Crystal record: KNaLi2Te2 (Pmma)

KNaLi2Te2 was derived from KLiTe (P4/nmm) by making a 1 + 1 superlattice of K and Na (110) planes.

How was it computed?
Structure relaxed by PBEsol in the program GPAW. Also run on that structure: the hybrid HSE06 (VASP). Relaxed separately: the machine-learned potential MACE-MPA-0+D3(BJ).

Computing times, on virtual CPUs of a shared server
Method | k-points | One run
PBEsol (GPAW) | 4×4×3 | 3 min on 2 CPUs
SCAN (VASP) | 4×4×3 | not given
HSE06 (VASP) | 2×2×2 | not given
MACE-MPA-0+D3(BJ) | n/a | under 1 s on 1 CPU
One run is the wall time to compute the 12-atom cell from scratch, at fixed geometry with those k-points, plus any analysis of its bands, orbitals and charges, which differs between methods.

Spin-orbit coupling is left out of the properties listed below, though the crystal holds Te.

Where are the atoms?
data_KNaLi2Te2
_symmetry_space_group_name_H-M 'Pmma'
_symmetry_Int_Tables_number 51
_cell_length_a 6.556
_cell_length_b 6.588
_cell_length_c 7.489
_cell_angle_alpha 90
_cell_angle_beta 90
_cell_angle_gamma 90
loop_
_atom_site_label
_atom_site_fract_x
_atom_site_fract_y
_atom_site_fract_z
Li1 0 0.2469 0
Na1 0.25 0 0.6607
K1 0.25 0.5 0.3433
Te1 0.25 0 0.2212
Te2 0.75 0.5 0.2036

What does the calculation predict?
Property | Method and value
Band gap (eV) | PBEsol gives 2.00, HSE06 gives 2.82
Formation energy (eV/atom) | PBEsol gives −1.010, MACE-MPA-0+D3(BJ) gives −1.057
Volume per atom (Å³) | PBEsol gives 26.95, MACE-MPA-0+D3(BJ) gives 25.76
Bulk modulus (GPa) | MACE-MPA-0+D3(BJ) gives 27
Harmonic-mean electron mass (m_e) | PBEsol gives 0.240
Harmonic-mean hole mass (m_e) | PBEsol gives 0.53

In PBEsol the gap is direct in this ordered cell; the valence edge is mainly Te p; the conduction edge is mainly Te s and Na s.

What is known of its stability?
At 0 K, MACE-MPA-0+D3(BJ) finds no imaginary vibration in a supercell of 48 atoms.